Relaxed structures: GeSi7

One point defect at a time was put into GeSi7: Ge-on-Si antisite (site 2 of 3); Ge vacancy; Ge interstitial. The perfect cell has 32 atoms. Its lattice was held, and the atoms relaxed.

A neutral Ge-on-Si antisite (site 2 of 3) in GeSi7 (R3), 32-atom cell, relaxed in PBEsol (GPAW):
{"group": "R3", "cell": {"a": 9.41, "c": 23.006}, "sites": [["Ge", "3a", 0, 0, 0.0548], ["Ge", "3a", 0, 0, 0.3011], ["Ge", "3a", 0, 0, 0.5514], ["Ge", "3a", 0, 0, 0.8013], ["Ge", "3a", 0, 0, 0.9477], ["Si", "3a", 0, 0, 0.1961], ["Si", "3a", 0, 0, 0.4467], ["Si", "3a", 0, 0, 0.6969], ["Si", "9b", 0.0318, 0.7622, 0.3169], ["Si", "9b", 0.0337, 0.7632, 0.0674], ["Si", "9b", 0.0339, 0.764, 0.567], ["Si", "9b", 0.034, 0.7642, 0.8173], ["Si", "9b", 0.0929, 0.398, 0.5999], ["Si", "9b", 0.0972, 0.4036, 0.8496], ["Si", "9b", 0.0976, 0.4033, 0.0998], ["Si", "9b", 0.0993, 0.4024, 0.3501]]}

A neutral Ge vacancy in GeSi7 (R3), 32-atom cell, relaxed in PBEsol (GPAW):
{"group": "R3", "cell": {"a": 9.41, "c": 23.006}, "sites": [["Ge", "3a", 0, 0, 0.0509], ["Ge", "3a", 0, 0, 0.3003], ["Ge", "3a", 0, 0, 0.55], ["Si", "3a", 0, 0, 0.1948], ["Si", "3a", 0, 0, 0.446], ["Si", "3a", 0, 0, 0.7486], ["Si", "3a", 0, 0, 0.9468], ["Si", "9b", 0.0231, 0.7781, 0.8082], ["Si", "9b", 0.0327, 0.7632, 0.0645], ["Si", "9b", 0.0392, 0.7637, 0.561], ["Si", "9b", 0.0427, 0.7632, 0.3147], ["Si", "9b", 0.0969, 0.3992, 0.6025], ["Si", "9b", 0.0995, 0.4037, 0.0995], ["Si", "9b", 0.0997, 0.3921, 0.8483], ["Si", "9b", 0.1082, 0.4198, 0.3549]]}

A neutral Ge interstitial in GeSi7 (R3), 32-atom cell, relaxed in PBEsol (GPAW):
33
Lattice="4.705 -2.7164 -7.6686 -4.705 -2.7164 -7.6686 0 5.4328 -7.6686" pbc="T T T"
Si 0.032 -0.04 -21.791
Ge -0.056 -0.212 -18.594
Si 0.063 0.168 -16.184
Si -1.032 -1.986 -15.887
Si 2.352 -0.041 -15.731
Si -1.119 2.138 -15.707
Si -1.057 -3.368 -13.91
Si 3.254 0.839 -13.736
Si -2.361 2.328 -13.714
Si 0.884 -2.181 -13.234
Si -2.397 0.095 -12.996
Si 1.292 1.877 -12.919
Ge -0.052 -0.088 -12.477
Si 1.432 -4.001 -11.899
Si -2.36 -2.935 -11.91
Si 3.474 -0.709 -11.914
Si -1.09 3.3 -11.949
Si -3.911 0.268 -11.2
Si 2.297 2.982 -11.099
Si -0.09 0.029 -10.069
Si 2.265 -0.088 -9.963
Si -1.419 -1.925 -9.942
Si -0.94 2.221 -9.874
Ge 0.938 -2.989 -9.821
Si -3.425 -0.681 -9.118
Si 1.067 3.167 -9.101
Si 2.604 -1.877 -8.436
Si -2.358 0.452 -7.369
Si 1.661 1.725 -7.314
Si 0.723 -2.167 -7.052
Ge -0.042 0.087 -6.775
Si -0.04 -0.026 -4.313
Ge 0.085 -0.041 -1.313
